Computed properties of TaMoMnGe (F-43m)

TaMoMnGe was built from VCrMnGe (F-43m) by replacing Cr by Mo, then replacing V by Ta.

We optimised the atoms and lattice with plane-wave PBEsol in VASP, keeping the symmetry. We then ran r2SCAN (GPAW) and TM (VASP) on the result. For comparison we relaxed it with the machine-learned potential PET-OMat-S.

Computing times, on virtual CPUs of a shared Intel Xeon server
Method | k-points | One run
PBEsol (VASP) | 10×10×10 | not given
r2SCAN (GPAW) | 10×10×10 | 4.7 min on 2 CPUs
TM (VASP) | 10×10×10 | not given
RPA@PBEsol (VASP) | n/a | not given
PET-OMat-S | n/a | under 1 s on 1 CPU
PBEsol+DMFT (w2dynamics) | 10×10×10 | not given
One run is the wall time to compute the 4-atom cell from scratch, at fixed geometry with those k-points, plus any analysis of its bands, orbitals and charges, which differs between methods. The RPA's time for a cell covers about twenty starts of its program, on the primitive cell and several k-meshes, which count as one run. DMFT's k-points and times are for primitive cells, which can have fewer atoms, and one run covers its bands and all the iterations of its loop.

The formation energy's elemental references include antiferromagnetic fcc Mn. TM is Tao and Mo's meta-GGA, which comes from an expansion of the density matrix. The density of states is a broadened average over interpolated bands, and can be 20% or more from the value at the Fermi level itself. Bulk TaMoMnGe (TaMoMnGe) was computed with parallel spins. At its relaxed geometry under PBEsol, one antiparallel start ends within 15 meV per magnetic atom, so the true order is left open.

Cubic, F-43m (No. 216), with a = 6.130 Å
Ta 4a (0, 0, 0)
Mo 4c (1/4, 1/4, 1/4)
Mn 4d (1/4, 1/4, 3/4)
Ge 4b (0, 0, 1/2)

At 0 K, PET-OMat-S finds no imaginary vibration in a supercell of 32 atoms. The RPA's numerical error is about 5 meV per atom in a crystal with a clear gap and 15 in one without (40 in a magnetic metal), or at times three times that, so it doesn't resolve smaller differences. Its formation energies count from magnetic elements whose own energies can be 0.1 to 0.2 eV per atom off. In RPA@PBEsol (VASP), at the PBEsol geometry and so with some strain energy, this crystal's formation energy from the elements is −0.058 eV/atom.

Property | Method and value
Formation energy (eV/atom) | PBEsol gives −0.059, PET-OMat-S gives −0.039
Spin moment per atom (μB) | PBEsol gives 0.47, r2SCAN gives 0.50, TM gives 0.49
Volume per atom (Å³) | PBEsol gives 14.40, PET-OMat-S gives 14.97
Bulk modulus (GPa) | PET-OMat-S gives 179
Density of states within 0.4 eV of E_F (states/eV per atom) | PBEsol gives 0.80, r2SCAN gives 0.54, TM gives 0.63

It has no band gap in PBEsol, and the states at the Fermi level are mainly Mn d and Mo d. Dynamical mean-field theory (PBEsol+DMFT in w2dynamics; U = 6 eV and J = 0.76 eV on Mn d; U = 3.2 eV and J = 0.53 eV on Mo d) describes the paramagnet at 600 K. Such results depend on U and J. The paramagnet is a metal whose quasiparticles are damped, so its mass enhancement is rough. It has a mass enhancement of 2.2 and unscreened d moments of up to 1.4 μB.